Crystal record: FeCo4Ga (C2/m)

The starting structure is a calculated one from the Alexandria database (agm005778032).

VASP relaxed the cell in PBEsol, with PBE PAW potentials (Fe, Co, Ga_d), a 450 eV cutoff, Gaussian smearing of 0.1 eV. That geometry also served for r2SCAN (VASP) and TM (VASP). A copy was also relaxed with the machine-learned potential MACE-MPA-0.

Computing times, on virtual CPUs of a shared AMD EPYC server
Method | k-points | One run
PBEsol (VASP) | 14×14×7 | not given
r2SCAN (VASP) | 14×14×7 | not given
TM (VASP) | 14×14×7 | not given
MACE-MPA-0 | n/a | under 1 s on 1 CPU
PBEsol+DMFT (w2dynamics) | 12×12×6 | 18 min on 8 CPUs
One run is the wall time to compute the 6-atom cell from scratch, at fixed geometry with those k-points, plus any analysis of its bands, orbitals and charges, which differs between methods. DMFT's k-points and times are for primitive cells, which can have fewer atoms, and one run covers its bands and all the iterations of its loop.

TM is Tao and Mo's meta-GGA, which comes from an expansion of the density matrix. The density of states is a broadened average over interpolated bands, and can be 20% or more from the value at the Fermi level itself. The spins were started parallel, and another order may lie lower.

data_FeCo4Ga
_symmetry_space_group_name_H-M 'C2/m'
_symmetry_Int_Tables_number 12
_cell_length_a 8.856
_cell_length_b 2.868
_cell_length_c 5.468
_cell_angle_alpha 90
_cell_angle_beta 107.93
_cell_angle_gamma 90
loop_
_atom_site_label
_atom_site_fract_x
_atom_site_fract_y
_atom_site_fract_z
Fe1 0 0 0
Co1 0.3321 0 0.1609
Co2 0.666 0 0.3289
Ga1 0 0 0.5

At 0 K, MACE-MPA-0 finds no imaginary vibration in a supercell of 48 atoms.

Formation energy (eV/atom): PBEsol gives −0.064, MACE-MPA-0 gives −0.052
Spin moment per atom (μB): PBEsol gives 1.41, r2SCAN gives 1.59, TM gives 1.47
Volume per atom (Å³): PBEsol gives 11.01, MACE-MPA-0 gives 11.66
Bulk modulus (GPa): MACE-MPA-0 gives 188
Density of states at E_F (states/eV per atom): PBEsol gives 1.01, r2SCAN gives 0.67, TM gives 0.82

It has no band gap in PBEsol, and the states at the Fermi level are mainly Co d. Dynamical mean-field theory (PBEsol+DMFT in w2dynamics; U = 7.3 eV and J = 0.88 eV on Co d; U = 6.6 eV and J = 0.82 eV on Fe d) describes the paramagnet at 600 K. Such results depend on U and J. The paramagnet is a metal whose carriers scatter off the localised d electrons of Fe, so no mass enhancement is given. It has unscreened d moments of up to 2.3 μB.